Computed properties of MgIr2Al3 (P4/mmm)

MgIr2Al3 was derived from MgRu2Al3 (P4/mmm) by replacing Ru by Ir.

Our DFT code relaxed the cell in r2SCAN, with our DFT code's soft PAW datasets, plane waves to 500 eV, Gaussian smearing of 0.1 eV. A copy was also relaxed with PBEsol (our DFT code).

Computing times, on virtual CPUs of a shared Intel Xeon server
Method | k-points | One run
r2SCAN (our DFT code) | 12×12×4 | 60 s on 1 CPU
PBEsol (our DFT code) | 12×12×4 | 47 s on 1 CPU
SCAN (VASP) | 12×12×4 | not given
HSE06 (our DFT code) | 10×10×3 | 64 s on 2 CPUs
HSEsol (our DFT code) | 10×10×3 | 76 s on 2 CPUs
One run is the wall time to compute the 6-atom cell from scratch, at fixed geometry with those k-points, plus any analysis of its bands, orbitals and charges, which differs between methods.

The cell's proportions changed by 25% as it relaxed. The plasma energy is the unscreened one, from the bands' slopes on the Fermi surface, which was sampled on a fine grid of its own, and not on the k-mesh. It is not the plasmon's energy, which is shifted by transitions between bands. Among metals that have been measured, Drude fits to optical data mostly come within 10% of such values for simple and noble metals. They are up to about 40% lower for transition metals and their compounds, and lower still for strongly correlated ones. The mean over directions is a root mean square. Spin-orbit coupling can matter with Ir: in tests on metals with 5d elements, it lowered the plasma energy by 5% typically and 17% at most. The product ρλ of resistivity and mean free path follows from the Fermi surface alone, which was sampled on a fine grid of its own, and not on the k-mesh. It assumes one mean free path λ for all electrons, and gives neither ρ nor λ by itself. The smaller it is, the less resistivity a thin film's or wire's surfaces add. As a guide to real films it is rough: among metals that have been measured, fits to resistivity against thickness match it for some, and are larger for most, at times tenfold. The mean over directions is a harmonic one. Spin-orbit coupling can matter with Ir: in tests on W and Pt, it raised ρλ by 10 to 25%.

{"space_group": "P4/mmm (No. 123)", "abc_angstrom": [2.906, 2.906, 10.98], "angles": [90, 90, 90], "sites": [["Mg", "1a", 0, 0, 0], ["Al", "1d", 0.5, 0.5, 0.5], ["Al", "2h", 0.5, 0.5, 0.2124], ["Ir", "2g", 0, 0, 0.3554]]}

Property | r2SCAN | PBEsol
Formation energy (eV/atom) | −0.661 | −0.590
Volume per atom (Å³) | 15.45 | 15.40
Drude plasma energy (mean over directions), in eV | 5.43 | 5.34
Resistivity times mean free path, ρλ (mean over directions), in 10⁻¹⁶ Ω m² | 14.0 | 13.7

It has no band gap in r2SCAN. It has none in HSE06 or HSEsol either.

At 0 K, PBEsol finds an imaginary vibration in a supercell of 300 atoms, which may only come from too few k-points.